Computed properties of Ta2V2CN (P3m1)

Ta2V2CN was built from Ta2Nb2CN (P3m1; itself made from Ta2N by substitution) by replacing Nb by V.

We optimised the atoms and lattice with plane-wave r2SCAN, keeping the symmetry. For comparison we relaxed it with the hybrid HSE06.

Computing times, on virtual CPUs of a shared AMD EPYC server
Method | k-points | One run
r2SCAN | 13×13×4 | 38 s on 1 CPU
r2SCAN+SOC | 13×13×4 | 1.8 min on 1 CPU
HSE06 | 11×11×3 | 94 s on 2 CPUs
PBEsol+DMFT (w2dynamics) | 18×18×6 | not given
One run is the wall time to compute the 6-atom cell from scratch, at fixed geometry with those k-points, plus any analysis of its bands, orbitals and charges, which differs between methods. DMFT's k-points and times are for primitive cells, which can have fewer atoms, and one run covers its bands and all the iterations of its loop.

The formation energy's elemental references include diamond-cubic C. The plasma energy is the unscreened one, from the bands' slopes on the Fermi surface, which was sampled on a fine grid of its own, and not on the k-mesh. It is not the plasmon's energy, which is shifted by transitions between bands. Among metals that have been measured, Drude fits to optical data mostly come within 10% of such values for simple and noble metals. They are up to about 40% lower for transition metals and their compounds, and lower still for strongly correlated ones. The mean over directions is a root mean square. Spin-orbit coupling can matter with Ta: in tests on metals with 5d elements, it lowered the plasma energy by 5% typically and 17% at most. The resistivity is only the part that phonons cause in a perfect, ordered crystal, by the Boltzmann equation with harmonic phonons and no thermal expansion. In tests, half of 74 compounds measured 1.1 to 2 times r2SCAN's value, or 1.2 to 2.1 times PBEsol's, in part from their defects. A quarter measured more, carbides often several times as much, and a few about a third less than was computed. Spin-orbit coupling is left out, and can matter with Ta: in tests with Ta, W, Re, Ir and Pt, leaving it out put the resistivity 4 to 36% low. The mean over directions is the inverse of the mean conductivity, and is near a polycrystal's value. HSE06 tends to make a metal's bands too wide and its moments too large, so a GGA is often nearer to measurement.

The crystal is trigonal, P3m1 (No. 156), with a = 3.006 Å, c = 9.337 Å. Its sites are C 1a (0, 0, 0.481); N 1a (0, 0, 0.019); V 1c (2/3, 1/3, 0.366), 1b (1/3, 2/3, 0.131); Ta 1c (2/3, 1/3, 0.883), 1b (1/3, 2/3, 0.620).

Property | Method and value
Formation energy (eV/atom) | r2SCAN gives −0.782, HSE06 gives −0.789
Volume per atom (Å³) | r2SCAN gives 12.18, HSE06 gives 12.01
Resistivity from phonons at 300 K (mean over directions), in μΩ cm | r2SCAN gives 24.1
Drude plasma energy (mean over directions), in eV | r2SCAN gives 4.29

It has no band gap in r2SCAN, and the states at the Fermi level are mainly V d and Ta d. It has none in HSE06 either. Dynamical mean-field theory (PBEsol+DMFT in w2dynamics; U = 5.8 eV and J = 0.64 eV on V d; a static U of 6 eV on N p) describes the paramagnet at 600 K. Such results depend on U and J, and some true Mott insulators stay metals. The paramagnet is a Fermi liquid. It has a mass enhancement of 1.2 and no large unscreened d moment.

At 0 K, r2SCAN finds no imaginary vibration in a supercell of 300 atoms.